Computed properties of Li3Y3Pd2PtSi3 (Cm)

This crystal was modelled from LiScPdSi (F-43m) by replacing 33.3% of the Pd by Pt in an ordered pattern, then replacing Sc by Y, then rearranging the Pt and Pd atoms into a pattern of space group Cm.

We optimised the atoms and lattice with plane-wave PBEsol in VASP, keeping the symmetry. We then ran the hybrid HSE06 (VASP) on the result. For comparison we relaxed it with the machine-learned potential PET-OMAD-S.

Computing times, on virtual CPUs of a shared Intel Xeon server
Method | k-points | One run
PBEsol (VASP) | 3×3×3 | not given
r2SCAN (GPAW) | 3×3×3 | 31 min on 8 CPUs
LC-ωPBE (VASP) | 2×2×2 | not given
HSE06 (VASP) | 2×2×2 | not given
PET-OMAD-S | n/a | under 1 s on 1 CPU
One run is the wall time to compute the 24-atom cell from scratch, at fixed geometry with those k-points, plus any analysis of its bands, orbitals and charges, which differs between methods.

Spin-orbit coupling is left out of the properties listed below, though the crystal holds Pt.

The crystal is monoclinic, Cm (No. 8), with a = 7.810 Å, b = 13.524 Å, c = 7.818 Å, β = 109.4°. Its sites are Li 4b (0.336, 0.3327, 0.000), 4b (0.337, 0.1687, 0.495), 2a (0.831, 0, 0.497), 2a (0.338, 0, 0.001); Si 4b (0.210, 0.3334, 0.622), 4b (0.211, 0.1678, 0.123), 2a (0.709, 0, 0.123), 2a (0.211, 0, 0.624); Y 4b (0.463, 0.3350, 0.375), 4b (0.459, 0.1663, 0.870), 2a (0.458, 0, 0.375), 2a (0.961, 0, 0.872); Pt 4b (0.085, 1/3, 0.246); Pd 4b (0.085, 0.1673, 0.749), 2a (0.085, 0, 0.244), 2a (0.589, 0, 0.750).

Method | Band gap (eV) | Formation energy (eV/atom) | Volume per atom (Å³) | Bulk modulus (GPa)
PBEsol | 0.75 | −0.778 | 16.22 | n/a
HSE06 | 0.99 | n/a | n/a | n/a
PET-OMAD-S | n/a | −0.753 | 16.37 | 101

In PBEsol the gap is indirect. LC-ωPBE typically makes a semiconductor's gap 4.5 eV too wide. The hybrid LC-ωPBE in the program VASP disagrees on the band gap, giving 4.78 eV.

At 0 K, PET-OMAD-S finds no imaginary vibration at the zone centre.